Relaxed structures: TiMo3N4

In TiMo3N4, every Mo atom was replaced by Ta or W. Each began in the structure of TiMo3N4, and the atoms and the lattice relaxed within its symmetry.

TiMo3N4 (P-6m2), relaxed in LDA (VASP):
{"group": "P-6m2", "cell": {"a": 2.815, "c": 11.167}, "sites": [["Mo", "1a", 0, 0, 0], ["Mo", "2g", 0, 0, 0.254], ["N", "2h", "1/3", "2/3", 0.1202], ["N", "2i", "2/3", "1/3", 0.3777], ["Ti", "1b", 0, 0, 0.5]]}

TiMo3N4 (P-6m2), relaxed in r2SCAN-L (VASP):
{"group": "P-6m2", "cell": {"a": 2.854, "c": 11.351}, "sites": [["Mo", "1a", 0, 0, 0], ["Mo", "2g", 0, 0, 0.2545], ["N", "2h", "1/3", "2/3", 0.119], ["N", "2i", "2/3", "1/3", 0.3781], ["Ti", "1b", 0, 0, 0.5]]}

TiTa3N4 (P-6m2), relaxed in PBEsol (our DFT code):
{"group": "P-6m2", "cell": {"a": 2.901, "c": 11.402}, "sites": [["N", "2h", "1/3", "2/3", 0.1243], ["N", "2i", "2/3", "1/3", 0.3799], ["Ta", "1a", 0, 0, 0], ["Ta", "2g", 0, 0, 0.255], ["Ti", "1b", 0, 0, 0.5]]}

TiTa3N4 (P-6m2), relaxed in LDA (VASP):
{"group": "P-6m2", "cell": {"a": 2.888, "c": 11.344}, "sites": [["N", "2h", "1/3", "2/3", 0.1245], ["N", "2i", "2/3", "1/3", 0.3805], ["Ta", "1a", 0, 0, 0], ["Ta", "2g", 0, 0, 0.2553], ["Ti", "1b", 0, 0, 0.5]]}

TiTa3N4 (P-6m2), relaxed in r2SCAN (our DFT code):
{"group": "P-6m2", "cell": {"a": 2.916, "c": 11.453}, "sites": [["N", "2h", "1/3", "2/3", 0.1243], ["N", "2i", "2/3", "1/3", 0.3793], ["Ta", "1a", 0, 0, 0], ["Ta", "2g", 0, 0, 0.255], ["Ti", "1b", 0, 0, 0.5]]}

TiTa3N4 (P-6m2), relaxed in r2SCAN-L (VASP):
{"group": "P-6m2", "cell": {"a": 2.925, "c": 11.507}, "sites": [["N", "2h", "1/3", "2/3", 0.1243], ["N", "2i", "2/3", "1/3", 0.3799], ["Ta", "1a", 0, 0, 0], ["Ta", "2g", 0, 0, 0.2551], ["Ti", "1b", 0, 0, 0.5]]}

TiW3N4 (P-6m2), relaxed in PBEsol (our DFT code):
{"group": "P-6m2", "cell": {"a": 2.824, "c": 11.394}, "sites": [["N", "2h", "1/3", "2/3", 0.1193], ["N", "2i", "2/3", "1/3", 0.3777], ["Ti", "1b", 0, 0, 0.5], ["W", "1a", 0, 0, 0], ["W", "2g", 0, 0, 0.2551]]}

TiW3N4 (P-6m2), relaxed in LDA (VASP):
{"group": "P-6m2", "cell": {"a": 2.815, "c": 11.338}, "sites": [["N", "2h", "1/3", "2/3", 0.1198], ["N", "2i", "2/3", "1/3", 0.3783], ["Ti", "1b", 0, 0, 0.5], ["W", "1a", 0, 0, 0], ["W", "2g", 0, 0, 0.2553]]}

TiW3N4 (P-6m2), relaxed in r2SCAN (our DFT code):
{"group": "P-6m2", "cell": {"a": 2.833, "c": 11.483}, "sites": [["N", "2h", "1/3", "2/3", 0.118], ["N", "2i", "2/3", "1/3", 0.3777], ["Ti", "1b", 0, 0, 0.5], ["W", "1a", 0, 0, 0], ["W", "2g", 0, 0, 0.2555]]}

TiW3N4 (P-6m2), relaxed in r2SCAN-L (VASP):
{"group": "P-6m2", "cell": {"a": 2.846, "c": 11.547}, "sites": [["N", "2h", "1/3", "2/3", 0.1182], ["N", "2i", "2/3", "1/3", 0.3785], ["Ti", "1b", 0, 0, 0.5], ["W", "1a", 0, 0, 0], ["W", "2g", 0, 0, 0.2558]]}

TiTa3N4 (P-6m2), held on the lattice of TiMo3N4, relaxed in PBEsol (our DFT code):
{"group": "P-6m2", "cell": {"a": 2.827, "c": 11.225}, "sites": [["N", "2h", "1/3", "2/3", 0.1249], ["N", "2i", "2/3", "1/3", 0.3817], ["Ta", "1a", 0, 0, 0], ["Ta", "2g", 0, 0, 0.2554], ["Ti", "1b", 0, 0, 0.5]]}

TiTa3N4 (P-6m2), held on the lattice of TiMo3N4, relaxed in LDA (VASP):
{"group": "P-6m2", "cell": {"a": 2.815, "c": 11.167}, "sites": [["N", "2h", "1/3", "2/3", 0.125], ["N", "2i", "2/3", "1/3", 0.3823], ["Ta", "1a", 0, 0, 0], ["Ta", "2g", 0, 0, 0.2557], ["Ti", "1b", 0, 0, 0.5]]}

TiTa3N4 (P-6m2), held on the lattice of TiMo3N4, relaxed in r2SCAN (our DFT code):
{"group": "P-6m2", "cell": {"a": 2.844, "c": 11.305}, "sites": [["N", "2h", "1/3", "2/3", 0.1248], ["N", "2i", "2/3", "1/3", 0.3812], ["Ta", "1a", 0, 0, 0], ["Ta", "2g", 0, 0, 0.2553], ["Ti", "1b", 0, 0, 0.5]]}

TiTa3N4 (P-6m2), held on the lattice of TiMo3N4, relaxed in r2SCAN-L (VASP):
{"group": "P-6m2", "cell": {"a": 2.854, "c": 11.351}, "sites": [["N", "2h", "1/3", "2/3", 0.1248], ["N", "2i", "2/3", "1/3", 0.3816], ["Ta", "1a", 0, 0, 0], ["Ta", "2g", 0, 0, 0.2554], ["Ti", "1b", 0, 0, 0.5]]}
